Relaxed structures: YSc2InN4

A uniaxial stress strained YSc2InN4 along [110]. Positive strain is tensile. Indices refer to the conventional cell of the ordered crystal (I4/mmm). On the tetragonal axes of the simpler crystal in which Y and In aren't told apart, [110] is of the type <100>. The atoms and the rest of the lattice relaxed, so that the only stress is the imposed one.

YSc2InN4 (I4/mmm), relaxed in PBE (VASP):
{"group": "I4/mmm", "cell": {"a": 4.691, "c": 9.308}, "sites": [["In", "2b", 0, 0, 0.5], ["N", "4c", 0, 0.5, 0], ["N", "4e", 0, 0, 0.2498], ["Sc", "4d", 0, 0.5, 0.25], ["Y", "2a", 0, 0, 0]]}

YSc2InN4 (I4/mmm), -1.5% uniaxial strain along [110], relaxed in PBE (VASP):
{"group": "Fmmm", "cell": {"a": 6.534, "b": 6.645, "c": 9.355}, "sites": [["In", "4b", 0, 0, 0.5], ["N", "8e", 0.25, 0.25, 0], ["N", "8i", 0, 0, 0.2493], ["Sc", "8f", 0.25, 0.25, 0.25], ["Y", "4a", 0, 0, 0]]}

YSc2InN4 (I4/mmm), -3% uniaxial strain along [110], relaxed in PBE (VASP):
{"group": "Fmmm", "cell": {"a": 6.435, "b": 6.66, "c": 9.399}, "sites": [["In", "4b", 0, 0, 0.5], ["N", "8e", 0.25, 0.25, 0], ["N", "8i", 0, 0, 0.2489], ["Sc", "8f", 0.25, 0.25, 0.25], ["Y", "4a", 0, 0, 0]]}

YSc2InN4 (I4/mmm), -4.5% uniaxial strain along [110], relaxed in PBE (VASP):
{"group": "Fmmm", "cell": {"a": 6.335, "b": 6.678, "c": 9.439}, "sites": [["In", "4b", 0, 0, 0.5], ["N", "8e", 0.25, 0.25, 0], ["N", "8i", 0, 0, 0.2485], ["Sc", "8f", 0.25, 0.25, 0.25], ["Y", "4a", 0, 0, 0]]}

YSc2InN4 (I4/mmm), -4.5% uniaxial strain along [110], other dimensions held, relaxed in PBE (VASP):
{"group": "Fmmm", "cell": {"a": 6.335, "b": 6.634, "c": 9.308}, "sites": [["In", "4b", 0, 0, 0.5], ["N", "8e", 0.25, 0.25, 0], ["N", "8i", 0, 0, 0.2491], ["Sc", "8f", 0.25, 0.25, 0.25], ["Y", "4a", 0, 0, 0]]}
